Crystal record: BeV2Zn3 (P63/mmc)

The starting structure is that of Be2V (P63/mmc), with the Be on one of its sites replaced by Zn.

VASP relaxed the atoms and the lattice in PBE, with PBE PAW potentials (Be, V_pv, Zn), a 520 eV cutoff, Gaussian smearing of 0.1 eV and 6×6×4 k-points along the computed cell's own vectors. The spins are collinear and spin–orbit coupling is left out, so no moment has an orbital part. An atom's moment is the part within a sphere round it, so the atoms' moments needn't add up to the cell's. In a test, such moments on V to Ni lay typically 0.2 to 0.4 μB from measured ordered moments. In a test, a search of spin orders like the one below ended with antiparallel spins for three in four known antiferromagnets, and with parallel ones for seven in eight ferromagnets.

Computing times, on virtual CPUs of a shared server
Method | k-points | Work | Runs | Total CPU time
PBE (VASP) | 6×6×4 | 1 cell of 12 atoms, relaxed | 7 | 2.5 h
A total includes any relaxation, mostly from another method's geometry, and further runs for band edges, spin states, other properties or references, whose cells and meshes can differ.

The PBE formation energy is against the pure elements, each relaxed by the same method, and has no fitted corrections. In a test on known compounds, such values lay typically 0.05 eV per atom from measured enthalpies, and over 0.18 in one case of ten.

The crystal is hexagonal (P63/mmc). Its 12-atom cell in extended XYZ format, in Å:
12
Lattice="4.8716 0 0 -2.4358 4.2189 0 0 0 7.5367" pbc="T T T"
Be 0 0 0
Be 0 0 3.768
V 0 2.813 0.529
V 2.436 1.406 4.297
V 2.436 1.406 7.008
V 0 2.813 3.239
Zn 2.436 2.791 1.884
Zn -1.2 3.505 5.652
Zn 1.2 3.505 5.652
Zn 1.236 0.714 1.884
Zn 3.635 0.714 1.884
Zn 0 1.427 5.652

Spin moments in μB, in the same order of atoms:
PBE: 0.00 0.00 0.94 0.94 −0.94 −0.94 0.00 0.00 0.00 0.00 0.00 0.00

Net spin moment of the 12-atom cell: PBE gives 0.00 μB
Formation energy: PBE gives 0.021 eV/atom
Volume: PBE gives 12.91 Å³ per atom

In PBE the state given has antiparallel spins that cancel, and no gap or one of under 0.1 eV. Its spins started with sizes of 2.5 μB on V. The crystal was first relaxed from a start with parallel spins, and two other patterns of signs were then tried at that geometry. The lower lay 5 meV per atom of V below the first state, so it was relaxed in its turn and is the one given. The first had no atom with a moment of 0.1 μB or more, with a net moment of 0.00 μB for this cell. So small a difference leaves the true order open. The relaxation kept the symmetry of the atoms and their starting spins. Any distortions of under 0.02 Å were then averaged out.

As the formation energy is positive, the crystal is unstable against its elements in this method.